Monoclinic B3AlAs2Bi2 from first principles

This crystal was modelled from Ga3AlAs2Bi2 (Cm; itself made from GaBi by substitution) by replacing Ga by B.

We optimised the atoms and lattice with plane-wave PBE in GPAW, keeping the symmetry. For comparison we relaxed it with the machine-learned potential PET-OMat-S.

Computing times, on virtual CPUs of a shared server
Method | k-points | One run
PBE (GPAW) | 9×9×5 | 3.1 min on 6 CPUs
PET-OMat-S | n/a | under 1 s on 1 CPU
One run is the wall time to compute the 8-atom cell from scratch, at fixed geometry with those k-points, plus any analysis of its bands, orbitals and charges, which differs between methods.

The density of states is a broadened average over interpolated bands, and can be 20% or more from the value at the Fermi level itself.

Monoclinic, Cm (No. 8), with a = 12.935 Å, b = 3.672 Å, c = 6.722 Å, β = 100.6°
Al 2a (0.6670, 0, 0.526)
B 2a (0.2043, 0, 0.087), 2a (0.9216, 0, 0.327), 2a (0.4488, 0, 0.793)
As 2a (0.4742, 0, 0.491), 2a (0.7575, 0, 0.238)
Bi 2a (0.0117, 0, 0.009), 2a (0.2647, 0, 0.780)

Formation energy (eV/atom): PBE gives 0.441, PET-OMat-S gives 0.459
Volume per atom (Å³): PBE gives 19.61, PET-OMat-S gives 19.74
Bulk modulus (GPa): PET-OMat-S gives 76
Density of states at E_F (states/eV per atom): PBE gives 0.19

It has no band gap in PBE.

At 0 K, PET-OMat-S finds no imaginary vibration in a supercell of 64 atoms. In PBE it is unstable against its elements.